Relaxed structures: Na2Au

In Na2Au, one Na atom in 16 was replaced by Ag, Cd or W. All runs used one cell of 24 atoms, in which the atoms and the lattice relaxed.

Na2Au (I4/mcm), relaxed in LDA:
{"group": "I4/mcm", "cell": {"a": 7.141, "c": 5.451}, "sites": [["Au", "4a", 0, 0, 0.25], ["Na", "8h", 0.1723, 0.3277, 0.5]]}

Ag substituting for Na in Na2Au (I4/mcm), 1 in 16, relaxed in LDA:
{"group": "Imm2", "cell": {"a": 9.936, "b": 10.888, "c": 10.0}, "sites": [["Ag", "2b", 0, 0.5, 0.8093], ["Au", "8e", 0.2427, 0.3749, 0.7535], ["Au", "8e", 0.2477, 0.3756, 0.2519], ["Na", "2a", 0, 0, 0.1766], ["Na", "2a", 0, 0, 0.83], ["Na", "2b", 0, 0.5, 0.1419], ["Na", "4c", 0.1675, 0.5, 0.5036], ["Na", "4c", 0.1757, 0, 0.5003], ["Na", "4d", 0, 0.2505, 0.3279], ["Na", "4d", 0, 0.2517, 0.6757], ["Na", "8e", 0.168, 0.2511, 0.0013]]}

Cd substituting for Na in Na2Au (I4/mcm), 1 in 16, relaxed in LDA:
{"group": "Imm2", "cell": {"a": 9.945, "b": 10.902, "c": 10.078}, "sites": [["Au", "8e", 0.2418, 0.3745, 0.7522], ["Au", "8e", 0.249, 0.3757, 0.2513], ["Cd", "2b", 0, 0.5, 0.8224], ["Na", "2a", 0, 0, 0.1768], ["Na", "2a", 0, 0, 0.8311], ["Na", "2b", 0, 0.5, 0.1543], ["Na", "4c", 0.1699, 0.5, 0.5012], ["Na", "4c", 0.1767, 0, 0.4996], ["Na", "4d", 0, 0.247, 0.6702], ["Na", "4d", 0, 0.2501, 0.3273], ["Na", "8e", 0.1686, 0.2509, 0.0012]]}

W substituting for Na in Na2Au (I4/mcm), 1 in 16, relaxed in LDA:
{"group": "Imm2", "cell": {"a": 9.738, "b": 10.938, "c": 10.051}, "sites": [["Au", "8e", 0.2244, 0.3708, 0.7575], ["Au", "8e", 0.2473, 0.3769, 0.2546], ["Na", "2a", 0, 0, 0.1899], ["Na", "2a", 0, 0, 0.8395], ["Na", "2b", 0, 0.5, 0.1306], ["Na", "4c", 0.1622, 0.5, 0.5066], ["Na", "4c", 0.1883, 0, 0.4979], ["Na", "4d", 0, 0.2356, 0.6578], ["Na", "4d", 0, 0.252, 0.3268], ["Na", "8e", 0.1631, 0.2498, 0.0045], ["W", "2b", 0, 0.5, 0.7956]]}
